Relaxed structures: Na2MgPb

One point defect at a time was put into Na2MgPb: Na vacancy; Pb vacancy; Pb interstitial. The perfect cell has 32 atoms. Its lattice was held, and the atoms relaxed.

Na2MgPb (P63/mmc), relaxed in r2SCAN (VASP):
{"group": "P6_3/mmc", "cell": {"a": 5.086, "c": 10.098}, "sites": [["Mg", "2b", 0, 0, 0.25], ["Na", "4f", "1/3", "2/3", 0.0794], ["Pb", "2d", "1/3", "2/3", 0.75]]}

A neutral Na vacancy in Na2MgPb (P63/mmc), 32-atom cell, relaxed in r2SCAN (VASP):
{"group": "P3m1", "cell": {"a": 10.172, "c": 10.098}, "sites": [["Mg", "1b", "1/3", "2/3", 0.2368], ["Mg", "1b", "1/3", "2/3", 0.7238], ["Mg", "3d", 0.3277, 0.1638, 0.2641], ["Mg", "3d", 0.3343, 0.1671, 0.7573], ["Na", "1a", 0, 0, 0.0953], ["Na", "1c", "2/3", "1/3", 0.5771], ["Na", "1c", "2/3", "1/3", 0.9209], ["Na", "3d", 0.016, 0.508, 0.4271], ["Na", "3d", 0.1382, 0.2764, 0.5584], ["Na", "3d", 0.1719, 0.3439, 0.9167], ["Na", "3d", 0.5038, 0.0076, 0.0835], ["Pb", "1a", 0, 0, 0.7713], ["Pb", "1c", "2/3", "1/3", 0.2545], ["Pb", "3d", 0.0004, 0.5002, 0.7487], ["Pb", "3d", 0.1683, 0.3366, 0.2441]]}

A neutral Na vacancy in Na2MgPb (P63/mmc), 32-atom cell, relaxed in PBE (VASP):
{"group": "P3m1", "cell": {"a": 10.288, "c": 10.212}, "sites": [["Mg", "1b", "1/3", "2/3", 0.2343], ["Mg", "1b", "1/3", "2/3", 0.7224], ["Mg", "3d", 0.3287, 0.1643, 0.2665], ["Mg", "3d", 0.3346, 0.1673, 0.7579], ["Na", "1a", 0, 0, 0.0957], ["Na", "1c", "2/3", "1/3", 0.5752], ["Na", "1c", "2/3", "1/3", 0.92], ["Na", "3d", 0.0191, 0.5095, 0.427], ["Na", "3d", 0.1368, 0.2736, 0.5576], ["Na", "3d", 0.1717, 0.3433, 0.9183], ["Na", "3d", 0.5044, 0.0088, 0.0815], ["Pb", "1a", 0, 0, 0.7734], ["Pb", "1c", "2/3", "1/3", 0.2538], ["Pb", "3d", 0.0008, 0.5004, 0.7483], ["Pb", "3d", 0.168, 0.336, 0.2444]]}

A neutral Pb vacancy in Na2MgPb (P63/mmc), 32-atom cell, spin-polarized, relaxed in r2SCAN (VASP):
{"group": "P-6m2", "cell": {"a": 10.172, "c": 10.098}, "sites": [["Mg", "1c", "1/3", "2/3", 0], ["Mg", "1d", "1/3", "2/3", 0.5], ["Mg", "3j", 0.333, 0.1665, 0], ["Mg", "3k", 0.3316, 0.1658, 0.5], ["Na", "2g", 0, 0, 0.1706], ["Na", "2i", "2/3", "1/3", 0.3287], ["Na", "6n", 0.1698, 0.3395, 0.3274], ["Na", "6n", 0.5011, 0.0021, 0.1676], ["Pb", "1e", "2/3", "1/3", 0], ["Pb", "3j", 0.1662, 0.3325, 0], ["Pb", "3k", 0.5001, 0.0003, 0.5]]}

A neutral Pb vacancy in Na2MgPb (P63/mmc), 32-atom cell, spin-polarized, relaxed in PBE (VASP):
{"group": "P-6m2", "cell": {"a": 10.288, "c": 10.212}, "sites": [["Mg", "1c", "1/3", "2/3", 0], ["Mg", "1d", "1/3", "2/3", 0.5], ["Mg", "3j", 0.3333, 0.1666, 0], ["Mg", "3k", 0.3255, 0.1627, 0.5], ["Na", "2g", 0, 0, 0.1738], ["Na", "2i", "2/3", "1/3", 0.3308], ["Na", "6n", 0.1697, 0.3395, 0.3285], ["Na", "6n", 0.5013, 0.0027, 0.17], ["Pb", "1e", "2/3", "1/3", 0], ["Pb", "3j", 0.1661, 0.3322, 0], ["Pb", "3k", 0.5007, 0.0015, 0.5]]}

A neutral Pb interstitial in Na2MgPb (P63/mmc), 32-atom cell, relaxed in r2SCAN (VASP):
{"group": "C2", "cell": {"a": 17.618, "b": 10.172, "c": 10.098, "beta": 90.0}, "sites": [["Mg", "4c", 0.0002, 0.5018, 0.2367], ["Mg", "4c", 0.0002, 0.0019, 0.7894], ["Mg", "4c", 0.2496, 0.751, 0.2371], ["Mg", "4c", 0.2497, 0.2522, 0.2373], ["Na", "4c", 0.0843, 0.7489, 0.0765], ["Na", "4c", 0.0843, 0.2555, 0.0765], ["Na", "4c", 0.086, 0.2615, 0.4152], ["Na", "4c", 0.0867, 0.7411, 0.4156], ["Na", "4c", 0.167, 0.5012, 0.5893], ["Na", "4c", 0.167, 0.5015, 0.9279], ["Na", "4c", 0.1688, 0.0024, 0.9245], ["Na", "4c", 0.1733, 0.0018, 0.5847], ["Pb", "2b", 0, 0.0008, 0.5], ["Pb", "4c", 0.0837, 0.7509, 0.7492], ["Pb", "4c", 0.0838, 0.2526, 0.7494], ["Pb", "4c", 0.1665, 0.5015, 0.2551], ["Pb", "4c", 0.167, 0.0016, 0.2512]]}

A neutral Pb interstitial in Na2MgPb (P63/mmc), 32-atom cell, relaxed in PBE (VASP):
{"group": "C2", "cell": {"a": 17.82, "b": 10.288, "c": 10.212, "beta": 90.0}, "sites": [["Mg", "4c", 0, 0.0014, 0.7951], ["Mg", "4c", 0.0001, 0.5017, 0.2341], ["Mg", "4c", 0.2499, 0.7515, 0.235], ["Mg", "4c", 0.2499, 0.2519, 0.2331], ["Na", "4c", 0.0843, 0.2556, 0.0738], ["Na", "4c", 0.0849, 0.7477, 0.0731], ["Na", "4c", 0.0867, 0.7406, 0.4133], ["Na", "4c", 0.0875, 0.2632, 0.4136], ["Na", "4c", 0.1667, 0.5021, 0.588], ["Na", "4c", 0.1667, 0.5009, 0.9254], ["Na", "4c", 0.1693, 0.0026, 0.9266], ["Na", "4c", 0.1743, 0.0007, 0.5865], ["Pb", "2b", 0, 0.0025, 0.5], ["Pb", "4c", 0.0832, 0.2514, 0.7464], ["Pb", "4c", 0.0834, 0.7518, 0.7467], ["Pb", "4c", 0.1665, 0.0018, 0.2534], ["Pb", "4c", 0.1666, 0.5017, 0.2527]]}
